NaBe3NiF9 (P-6c2)

The starting structure is that of KBe3ZnF9 (P-6c2), with Zn replaced by Ni, and K replaced by Na.

VASP relaxed the atoms and the lattice in PBE+U, with PBE PAW potentials (Be, F, Na_pv, Ni_pv), a 520 eV cutoff, Gaussian smearing of 0.05 eV, U = 6.2 eV on Ni d and 4×4×3 k-points along the computed cell's own vectors. r2SCAN was run once at that geometry, with no U, from the same starting spins. The spins are collinear and spin–orbit coupling is left out, so no moment has an orbital part. An atom's moment is the part within a sphere round it, so the atoms' moments needn't add up to the cell's. In a test, such moments on V to Ni lay typically 0.2 to 0.4 μB from measured ordered moments. In a test, a search of spin orders like the one below ended with antiparallel spins for three in four known antiferromagnets, and with parallel ones for seven in eight ferromagnets.

Computing times, on virtual CPUs of a shared Intel Xeon server
Method | k-points | Work | Runs | Total CPU time
PBE+U (VASP) | 4×4×3 | 1 cell of 28 atoms, relaxed | 3 | 55 min
r2SCAN (VASP) | 4×4×3 | 1 cell of 28 atoms, fixed geometry | 1 | 41 min
A total includes any relaxation, mostly from another method's geometry, and further runs for band edges, spin states, other properties or references, whose cells and meshes can differ.

The PBE+U formation energy is against the pure elements, each relaxed by the same method but with no U on Ni. It includes the fitted corrections of Wang et al. (2021) that the Materials Project uses: −0.462 eV for each F and −2.541 eV for each Ni. In a test on known compounds, such values lay typically 0.05 eV per atom from measured enthalpies, and over 0.18 in one case of ten. It doesn't show whether the crystal is stable against other compounds.

The crystal is hexagonal, P-6c2 (No. 188), with a = 6.426 Å, c = 9.676 Å. These and the sites are of the conventional cell, and the computed one has 28 atoms.

Element | Site | Position | Spin moment in PBE+U (μB) | Spin moment in r2SCAN (μB)
Be | 6k | 0.0454, 0.2788, 1/4 | 0.00 | 0.00
F | 12l | 0.0573, 0.4151, 0.1155 | 0.02 | 0.03
F | 6k | 0.2453, 0.2058, 1/4 | 0.00 | 0.00
Na | 2e | 2/3, 1/3, 0 | 0.00 | 0.00
Ni | 2c | 1/3, 2/3, 0 | 1.86 | 1.79

Net spin moment of the 28-atom cell: PBE+U gives 4.00 μB, r2SCAN gives 4.00 μB
Formation energy: PBE+U gives −3.233 eV/atom
Volume: PBE+U gives 12.36 Å³ per atom

In PBE+U the state given has parallel spins, and a gap at the computed k-points. Its spins started with sizes of 3 μB on Ni. The crystal was first relaxed from a start with parallel spins, and one other pattern of signs was then tried at that geometry. The first state is the one given. The other had antiparallel spins that cancel, and lay within 1 meV per atom of Ni of it, above or below. So small a difference leaves the true order open. The relaxation kept the symmetry of the atoms and their starting spins. Any distortions of under 0.02 Å were then averaged out.